Monoclinic Bi4SbO4Br from first principles

Bi4SbO4Br was modelled from Bi4AsO4Br (C2/m; itself made from Bi2O2Se by substitution) by replacing As by Sb.

Quantum ESPRESSO relaxed the cell in PBE, with SPMS 1.0 norm-conserving PBE pseudopotentials, cutoffs of 80 Ry for the orbitals and 320 Ry for the density, and Gaussian smearing of 0.1 eV. A copy was also relaxed with the machine-learned potential MACE-MPA-0.

Computing times, on virtual CPUs of a shared server
Method | k-points | One run
PBE (Quantum ESPRESSO) | 9×9×4 | 5.9 min on 16 CPUs
MACE-MPA-0 | n/a | under 1 s on 1 CPU
One run is the wall time to compute the 10-atom cell from scratch, at fixed geometry with those k-points, plus any analysis of its bands, orbitals and charges, which differs between methods.

A machine-learned potential finds that this structure, once disturbed, distorts and gains at least 15 meV per atom. The density of states is a broadened average over interpolated bands, and can be 20% or more from the value at the Fermi level itself. The formation energy's elemental references include the Br2 molecule.

data_Bi4SbO4Br
_symmetry_space_group_name_H-M 'C2/m'
_symmetry_Int_Tables_number 12
_cell_length_a 13.446
_cell_length_b 3.985
_cell_length_c 8.124
_cell_angle_alpha 90
_cell_angle_beta 106.51
_cell_angle_gamma 90
loop_
_atom_site_label
_atom_site_fract_x
_atom_site_fract_y
_atom_site_fract_z
O1 0.7458 0 0.1238
O2 0.2495 0 0.3789
Sb1 0 0 0.5
Br1 0 0 0
Bi1 0.3397 0 0.1764
Bi2 0.6456 0 0.3463

Formation energy (eV/atom): PBE gives −0.838, MACE-MPA-0 gives −1.013
Volume per atom (Å³): PBE gives 20.87, MACE-MPA-0 gives 20.51
Bulk modulus (GPa): MACE-MPA-0 gives 67
Density of states at E_F (states/eV per atom): PBE gives 0.08

It has no band gap in PBE, and the states at the Fermi level are mainly Bi p and Sb p.

At 0 K, MACE-MPA-0 finds a vibration that is very soft or unstable.